Computed properties of Zn3Al2Se6 (R3)

The starting structure is a calculated one, made by putting other elements into a structure from the Materials Project or the Crystallography Open Database and relaxing it with the learned potential PET-OMat.

r2SCAN: meta-GGA DFT (our DFT code), gave the structure
PBEsol: plane-wave DFT (our DFT code), relaxed for itself
MACE-MPA-0: machine-learned potential, relaxed for itself

Computing times, on virtual CPUs of a shared AMD EPYC server
Method | k-points | One run
r2SCAN (our DFT code) | 4×4×4 | 65 s on 1 CPU
r2SCAN (VASP) | 4×4×4 | not given
PBEsol (our DFT code) | 4×4×4 | 37 s on 1 CPU
r2SCAN+D4 (our DFT code) | 4×4×4 | 43 s on 1 CPU
r2SCAN-L (VASP) | 4×4×4 | not given
PBEsol0 (VASP) | 3×3×3 | not given
HSE06 (our DFT code) | 2×2×2 | 56 s on 1 CPU
MACE-MPA-0 | n/a | under 1 s on 1 CPU
One run is the wall time to compute the 11-atom cell from scratch, at fixed geometry with those k-points, plus any analysis of its bands, orbitals and charges, which differs between methods. Semilocal runs correct the energies, forces and stresses of HSE06 (our DFT code) for a coarse k-mesh, and a single run's time leaves them out.

{"space_group": "R3 (No. 146, hexagonal axes)", "abc_angstrom": [6.871, 6.871, 19.323], "angles": [90, 90, 120], "sites": [["Al", "3a", 0, 0, 0.8353], ["Al", "3a", 0, 0, 0.499], ["Zn", "9b", 0.3572, 0.0181, 0.3333], ["Se", "3a", 0, 0, 0.7099], ["Se", "3a", 0, 0, 0.3733], ["Se", "3a", 0, 0, 0.0523], ["Se", "9b", 0.0015, 0.3365, 0.206]]}

Al has 4 Se at 2.40 to 2.43 Å; Zn has 4 Se at 2.37 to 2.52 Å.

Property | Method and value
Formation energy (eV/atom) | r2SCAN gives −0.919, PBEsol gives −0.731, MACE-MPA-0 gives −0.785
Bulk modulus (GPa) | PBEsol gives 45, MACE-MPA-0 gives 46
Shear modulus (GPa) | PBEsol gives 24, MACE-MPA-0 gives 24

At 0 K, PBEsol finds no imaginary vibration at the zone centre.